Relaxed structures: Ca2Ti2S3O3

In Ca2Ti2S3O3, every Ti atom was replaced by V, Zr or Hf. Each began in the structure of Ca2Ti2S3O3, and the atoms and the lattice relaxed within its symmetry.

Ca2Ti2S3O3 (Fmm2), unstable to distortion according to a learned potential, relaxed in PBEsol:
{"group": "Fmm2", "cell": {"a": 8.165, "b": 9.85, "c": 7.746}, "sites": [["Ca", "8c", 0, 0.1814, 0.4877], ["O", "4a", 0, 0, 0.2392], ["O", "8d", 0.1914, 0, 0.5071], ["S", "4a", 0, 0, 0.8458], ["S", "8b", 0.25, 0.25, 0.2383], ["Ti", "8d", 0.2339, 0, 0.2244]]}

Ca2V2S3O3 (Fmm2), spin-polarized, not the ground state, unstable to distortion according to a learned potential, relaxed in r2SCAN (doubtful: it relaxed to a cell whose proportions differ from the given one's by over 8%):
{"group": "Fmm2", "cell": {"a": 7.829, "b": 9.766, "c": 8.264}, "sites": [["Ca", "8c", 0, 0.1949, 0.027], ["O", "4a", 0, 0, 0.2449], ["O", "8d", 0.1799, 0, 0.9741], ["S", "4a", 0, 0, 0.6374], ["S", "8b", 0.25, 0.25, 0.2708], ["V", "8d", 0.2379, 0, 0.287]]}

Ca2Zr2S3O3 (Fmm2), unstable to distortion according to a learned potential, relaxed in r2SCAN:
{"group": "Fmm2", "cell": {"a": 8.756, "b": 10.319, "c": 7.981}, "sites": [["Ca", "8c", 0, 0.1742, 0.49], ["O", "4a", 0, 0, 0.2401], ["O", "8d", 0.1769, 0, 0.5011], ["S", "4a", 0, 0, 0.8536], ["S", "8b", 0.25, 0.25, 0.2308], ["Zr", "8d", 0.2314, 0, 0.2313]]}

Ca2Hf2S3O3 (Fmm2), unstable to distortion according to a learned potential, relaxed in r2SCAN:
{"group": "Fmm2", "cell": {"a": 8.744, "b": 10.214, "c": 7.92}, "sites": [["Ca", "8c", 0, 0.1752, 0.4932], ["Hf", "8d", 0.2307, 0, 0.2343], ["O", "4a", 0, 0, 0.2361], ["O", "8d", 0.1801, 0, 0.4992], ["S", "4a", 0, 0, 0.8481], ["S", "8b", 0.25, 0.25, 0.2312]]}

Ca2Hf2S3O3 (Fmm2), held on the lattice of Ca2Ti2S3O3, relaxed in PBEsol:
{"group": "Fmm2", "cell": {"a": 8.164, "b": 9.85, "c": 7.746}, "sites": [["Ca", "8c", 0, 0.1882, 0.4775], ["Hf", "8d", 0.239, 0, 0.2345], ["O", "4a", 0, 0, 0.2362], ["O", "8d", 0.1686, 0, 0.5012], ["S", "4a", 0, 0, 0.8834], ["S", "8b", 0.25, 0.25, 0.227]]}

Ca2Hf2S3O3 (Fmm2), held on the lattice of Ca2Ti2S3O3, relaxed in r2SCAN:
{"group": "Fmm2", "cell": {"a": 8.137, "b": 9.947, "c": 7.918}, "sites": [["Ca", "8c", 0, 0.1872, 0.4749], ["Hf", "8d", 0.2403, 0, 0.2332], ["O", "4a", 0, 0, 0.2414], ["O", "8d", 0.1711, 0, 0.5034], ["S", "4a", 0, 0, 0.8851], ["S", "8b", 0.25, 0.25, 0.2253]]}
